LaPdZn2 (R3m)

This crystal was built from LaNiCu2 (R3m) by replacing Ni by Pd, then replacing Cu by Zn.

Method
The geometry is from r2SCAN (our DFT code, 500 eV cutoff) under symmetry constraints. Values from the hybrid HSE06 (our DFT code), PBEsol (our DFT code) and the machine-learned potential SevenNet-l3i5 follow a separate relaxation.

Computing times, on virtual CPUs of a shared AMD EPYC server
Method | k-points | One run
r2SCAN (our DFT code) | 11×11×11 | 70 s on 1 CPU
PBEsol (our DFT code) | 11×11×11 | 43 s on 1 CPU
MN12-L (VASP) | 11×11×11 | not given
r2SCAN+D3(BJ)-ATM (our DFT code) | 11×11×11 | 52 s on 1 CPU
HSE06 (our DFT code) | 9×9×9 | 68 s on 6 CPUs
SevenNet-l3i5 | n/a | under 1 s on 1 CPU
One run is the wall time to compute the 4-atom cell from scratch, at fixed geometry with those k-points, plus any analysis of its bands, orbitals and charges, which differs between methods.

The Fermi velocity is from interpolated bands, which at times puts it 10 to 20% too low. HSE06 tends to make a metal's bands too wide and its moments too large, so a GGA is often nearer to measurement. The density of states is a broadened average over interpolated bands, and can be 20% or more from the value at the Fermi level itself.

Structure
data_LaPdZn2
_symmetry_space_group_name_H-M 'R3m'
_symmetry_Int_Tables_number 160
_cell_length_a 4.439
_cell_length_b 4.439
_cell_length_c 14.922
_cell_angle_alpha 90
_cell_angle_beta 90
_cell_angle_gamma 120
loop_
_atom_site_label
_atom_site_fract_x
_atom_site_fract_y
_atom_site_fract_z
Pd1 0 0 0.8075
Zn1 0 0 0.4781
Zn2 0 0 0.2051
La1 0 0 0.0019

Properties
Property | r2SCAN | HSE06 | PBEsol | SevenNet-l3i5
Formation energy (eV/atom) | −0.551 | −0.610 | −0.491 | −0.573
Volume per atom (Å³) | 21.21 | 21.55 | 20.46 | 21.18
Bulk modulus (GPa) | n/a | n/a | n/a | 69
Density of states at E_F (states/eV per atom) | 0.64 | 0.58 | 0.66 | n/a
Highest phonon at Γ (cm⁻¹) | 198 | 189 | 204 | 190
Mean Fermi velocity (10⁵ m/s) | 4.2 | 4.8 | 4.4 | n/a

It has no band gap in r2SCAN. It has none in HSE06 either.

Stability
At 0 K, r2SCAN finds no imaginary vibration at the zone centre.